Crystal record: LuScAuGa (F-43m)

The starting structure is that of Sc2AuAg (Fm-3m), with half of the Sc replaced by Lu and Ag replaced by Ga in one ordered arrangement.

Structure relaxed by PBEsol in the program VASP. Also run on that structure: r2SCAN (VASP). Relaxed separately: the machine-learned potential PET-OMat-S and LDA (GPAW).

Computing times, on virtual CPUs of a shared server
Method | k-points | One run
PBEsol (VASP) | 9×9×9 | not given
LDA (GPAW) | 9×9×9 | 3 min on 2 CPUs
r2SCAN (VASP) | 9×9×9 | not given
PET-OMat-S | n/a | under 1 s on 1 CPU
One run is the wall time to compute the 4-atom cell from scratch, at fixed geometry with those k-points, plus any analysis of its bands, orbitals and charges, which differs between methods.

A machine-learned potential finds that this structure, once disturbed, distorts and gains at least 9 meV per atom. The density of states is a broadened average over interpolated bands, and can be 20% or more from the value at the Fermi level itself. The Fermi velocity is from interpolated bands, which at times puts it 10 to 20% too low.

The crystal is cubic (F-43m). Its primitive cell in JSON:
{"lattice_angstrom": [[0.0, 3.4153, 3.4153], [3.4153, 0.0, 3.4153], [3.4153, 3.4153, 0.0]], "species": ["Sc", "Ga", "Lu", "Au"], "fractional": [[0.25, 0.25, 0.25], [0.5, 0.5, 0.5], [0.75, 0.75, 0.75], [0.0, 0.0, 0.0]]}

Property | PBEsol | PET-OMat-S | r2SCAN | LDA
Formation energy (eV/atom) | −0.704 | −0.696 | n/a | n/a
Volume per atom (Å³) | 19.92 | 20.84 | n/a | 19.25
Bulk modulus (GPa) | n/a | 84 | n/a | n/a
Density of states at E_F (states/eV per atom) | 0.67 | n/a | 0.49 | 0.70
Mean Fermi velocity (10⁵ m/s) | 3.8 | n/a | 5.0 | 3.7

It has no band gap in PBEsol.

At 0 K, PET-OMat-S finds it unstable, with imaginary vibration in a supercell of 32 atoms (down to 35i cm⁻¹).